Relaxed structures: Ru2Co3Si5

Films of Ru2Co3Si5 with (110) faces were cut to different thicknesses. Each has the bulk's composition, and bare surfaces. The in-plane lattice was held at the bulk's, and all atoms relaxed.

The (110) surface of Ru2Co3Si5 (P4/mmm), 4.1 Å film, relaxed in PBEsol:
20
Lattice="13.6498 0 0 0 4.052 0 0 0 15.0258" pbc="T T F"
Si 0 0 6.449
Si 2.627 0 6.514
Si 5.504 0 6.499
Si 8.145 0 6.499
Si 11.022 0 6.514
Ru 4.065 2.026 6.509
Ru 9.585 2.026 6.509
Co 1.279 2.026 6.613
Co 6.825 2.026 6.61
Co 12.371 2.026 6.613
Co 1.279 0 8.413
Co 6.825 0 8.416
Co 12.371 0 8.413
Ru 4.065 0 8.517
Ru 9.585 0 8.517
Si 2.627 2.026 8.512
Si 5.504 2.026 8.527
Si 8.145 2.026 8.527
Si 11.022 2.026 8.512
Si 0 2.026 8.577

The (110) surface of Ru2Co3Si5 (P4/mmm), 6.1 Å film, relaxed in PBEsol:
30
Lattice="13.6498 0 0 0 4.052 0 0 0 17.0516" pbc="T T F"
Si 5.547 0 6.444
Si 8.103 0 6.444
Si 0 0 6.477
Si 2.601 0 6.453
Si 11.049 0 6.453
Ru 4.07 2.026 6.542
Ru 9.58 2.026 6.542
Co 1.294 2.026 6.689
Co 6.825 2.026 6.702
Co 12.356 2.026 6.689
Co 1.307 0 8.526
Ru 4.066 0 8.526
Co 6.825 0 8.526
Ru 9.584 0 8.526
Co 12.343 0 8.526
Si 0 2.026 8.526
Si 2.669 2.026 8.526
Si 5.473 2.026 8.526
Si 8.177 2.026 8.526
Si 10.981 2.026 8.526
Co 6.825 2.026 10.35
Co 1.294 2.026 10.362
Co 12.356 2.026 10.362
Ru 4.07 2.026 10.51
Ru 9.58 2.026 10.51
Si 0 0 10.575
Si 2.601 0 10.599
Si 5.547 0 10.608
Si 8.103 0 10.608
Si 11.049 0 10.599

The (110) surface of Ru2Co3Si5 (P4/mmm), 8.1 Å film, relaxed in PBEsol:
40
Lattice="13.6498 0 0 0 4.052 0 0 0 19.0774" pbc="T T F"
Si 2.591 0 6.426
Si 5.54 0 6.444
Si 8.109 0 6.444
Si 11.059 0 6.426
Si 0 0 6.532
Ru 4.065 2.026 6.55
Ru 9.585 2.026 6.55
Co 1.305 2.026 6.698
Co 6.825 2.026 6.684
Co 12.345 2.026 6.698
Si 0 2.026 8.544
Si 2.648 2.026 8.496
Si 5.496 2.026 8.499
Si 8.153 2.026 8.499
Si 11.002 2.026 8.496
Co 1.314 0 8.61
Ru 4.066 0 8.555
Co 6.825 0 8.612
Ru 9.584 0 8.555
Co 12.336 0 8.61
Si 0 0 10.533
Co 1.314 2.026 10.468
Ru 4.066 2.026 10.522
Co 6.825 2.026 10.465
Ru 9.584 2.026 10.522
Co 12.336 2.026 10.468
Si 2.648 0 10.581
Si 5.496 0 10.579
Si 8.153 0 10.579
Si 11.002 0 10.581
Co 1.305 0 12.379
Co 6.825 0 12.393
Co 12.345 0 12.379
Ru 4.065 0 12.527
Ru 9.585 0 12.527
Si 0 2.026 12.545
Si 5.54 2.026 12.634
Si 8.109 2.026 12.634
Si 2.591 2.026 12.652
Si 11.059 2.026 12.652
